Relaxed structures: InGa4P5

A uniaxial stress strained InGa4P5 along [100]. Positive strain is tensile. Indices refer to the conventional cell of the ordered crystal (Imm2). On the cubic axes of the simpler crystal in which Ga and In aren't told apart, [100] is of the type <110>. The atoms and the rest of the lattice relaxed, so that the only stress is the imposed one.

InGa4P5 (Imm2), +1.5% uniaxial strain along [100], relaxed in PBE (VASP):
{"group": "Imm2", "cell": {"a": 4.01, "b": 19.784, "c": 5.56}, "sites": [["Ga", "4d", 0, 0.2027, 0.999], ["Ga", "4d", 0, 0.3966, 0.0014], ["In", "2a", 0, 0, 0.0018], ["P", "2b", 0, 0.5, 0.7813], ["P", "4d", 0, 0.1066, 0.7406], ["P", "4d", 0, 0.2999, 0.7425]]}

InGa4P5 (Imm2), +3% uniaxial strain along [100], relaxed in PBE (VASP):
{"group": "Imm2", "cell": {"a": 4.069, "b": 19.781, "c": 5.523}, "sites": [["Ga", "4d", 0, 0.2026, 0.0004], ["Ga", "4d", 0, 0.3966, 0.9977], ["In", "2a", 0, 0, 0.9965], ["P", "2b", 0, 0.5, 0.2197], ["P", "4d", 0, 0.1065, 0.2603], ["P", "4d", 0, 0.2999, 0.2585]]}

InGa4P5 (Imm2), +4.5% uniaxial strain along [100], relaxed in PBE (VASP):
{"group": "Imm2", "cell": {"a": 4.129, "b": 19.78, "c": 5.486}, "sites": [["Ga", "4d", 0, 0.2026, 0.0001], ["Ga", "4d", 0, 0.3965, 0.0032], ["In", "2a", 0, 0, 0.0052], ["P", "2b", 0, 0.5, 0.7794], ["P", "4d", 0, 0.1064, 0.7388], ["P", "4d", 0, 0.3, 0.7407]]}

InGa4P5 (Imm2), +4.5% uniaxial strain along [100], other dimensions held, relaxed in PBE (VASP):
{"group": "Imm2", "cell": {"a": 4.129, "b": 19.79, "c": 5.595}, "sites": [["Ga", "4d", 0, 0.2025, 0.0004], ["Ga", "4d", 0, 0.3966, 0.9972], ["In", "2a", 0, 0, 0.9946], ["P", "2b", 0, 0.5, 0.221], ["P", "4d", 0, 0.1063, 0.2609], ["P", "4d", 0, 0.2999, 0.2588]]}
